Relaxed structures: CaAuAl2

Films of CaAuAl2 with (001) faces were cut to different thicknesses. Each has the bulk's composition, and bare surfaces. Indices refer to the conventional cell of the ordered crystal (Cmcm). The in-plane lattice was held at the bulk's, and all atoms relaxed.

The (001) surface of CaAuAl2 (Cmcm), 3.5 Å film, relaxed in r2SCAN:
4
Lattice="5.6662 0.0274 0 -1.6777 3.9973 0 0 0 15.7425" pbc="T T F"
Al 0.552 2.582 6.586
Au 1.98 0.831 7.871
Ca 3.275 3.725 7.871
Al 0.552 2.582 9.156

The (001) surface of CaAuAl2 (Cmcm), 3.5 Å film, relaxed in PBEsol:
4
Lattice="5.6142 0.0059 0 -1.6775 3.9968 0 0 0 15.7425" pbc="T T F"
Al 0.531 2.573 6.579
Au 1.97 0.827 7.871
Ca 3.232 3.707 7.871
Al 0.531 2.573 9.163

The (001) surface of CaAuAl2 (Cmcm), 7.0 Å film, relaxed in r2SCAN:
8
Lattice="5.6662 0.0274 0 -1.6777 3.9973 0 0 0 19.2503" pbc="T T F"
Al 0.669 2.632 6.641
Ca 3.367 3.764 7.645
Au 2.086 0.875 7.824
Al 0.536 2.576 9.323
Al 3.452 1.449 9.927
Au 1.903 3.149 11.427
Ca 0.622 0.261 11.605
Al 3.319 1.393 12.61

The (001) surface of CaAuAl2 (Cmcm), 7.0 Å film, relaxed in PBEsol:
8
Lattice="5.6142 0.0059 0 -1.6775 3.9968 0 0 0 19.2503" pbc="T T F"
Al 0.413 2.524 6.72
Ca 3.173 3.682 7.627
Au 1.935 0.812 7.89
Al 0.476 2.55 9.38
Al 3.461 1.453 9.87
Au 2.002 3.19 11.36
Ca 0.764 0.321 11.623
Al 3.524 1.479 12.53

The (001) surface of CaAuAl2 (Cmcm), 10.5 Å film, relaxed in r2SCAN:
12
Lattice="5.6662 0.0274 0 -1.6777 3.9973 0 0 0 22.7582" pbc="T T F"
Al 0.626 2.614 6.531
Ca 3.324 3.746 7.649
Au 2.044 0.858 7.749
Al 0.572 2.591 9.211
Al 3.37 1.415 9.939
Ca 0.583 0.245 11.379
Au 1.856 3.13 11.379
Al 3.37 1.415 12.819
Al 0.572 2.591 13.548
Au 2.044 0.858 15.009
Ca 3.324 3.746 15.109
Al 0.626 2.614 16.227

The (001) surface of CaAuAl2 (Cmcm), 10.5 Å film, relaxed in PBEsol:
12
Lattice="5.6142 0.0059 0 -1.6775 3.9968 0 0 0 22.7582" pbc="T T F"
Al 0.538 2.576 6.586
Ca 3.239 3.71 7.704
Au 2.004 0.841 7.815
Al 0.535 2.575 9.261
Al 3.42 1.436 9.955
Ca 0.647 0.272 11.379
Au 1.892 3.145 11.379
Al 3.42 1.436 12.803
Al 0.535 2.575 13.497
Au 2.004 0.841 14.943
Ca 3.239 3.71 15.054
Al 0.538 2.576 16.172

The (001) surface of CaAuAl2 (Cmcm), 14.0 Å film, relaxed in r2SCAN:
16
Lattice="5.6662 0.0274 0 -1.6777 3.9973 0 0 0 26.266" pbc="T T F"
Al 0.586 2.597 6.542
Ca 3.338 3.752 7.562
Au 2.067 0.867 7.793
Al 0.634 2.617 9.233
Al 3.452 1.449 9.928
Ca 0.67 0.281 11.372
Au 1.938 3.164 11.384
Al 3.459 1.452 12.726
Al 0.529 2.573 13.54
Au 2.05 0.86 14.882
Ca 3.318 3.743 14.894
Al 0.537 2.576 16.338
Al 3.355 1.408 17.033
Au 1.922 3.157 18.473
Ca 0.65 0.273 18.704
Al 3.402 1.428 19.724

The (001) surface of CaAuAl2 (Cmcm), 14.0 Å film, relaxed in PBEsol:
16
Lattice="5.6142 0.0059 0 -1.6775 3.9968 0 0 0 26.266" pbc="T T F"
Al 0.462 2.544 6.616
Ca 3.21 3.698 7.645
Au 1.982 0.832 7.863
Al 0.543 2.578 9.3
Al 3.441 1.444 9.953
Ca 0.681 0.286 11.399
Au 1.919 3.156 11.399
Al 3.451 1.448 12.735
Al 0.486 2.554 13.531
Au 2.018 0.847 14.867
Ca 3.256 3.717 14.868
Al 0.496 2.558 16.313
Al 3.394 1.424 16.966
Au 1.954 3.171 18.403
Ca 0.727 0.305 18.621
Al 3.475 1.458 19.65
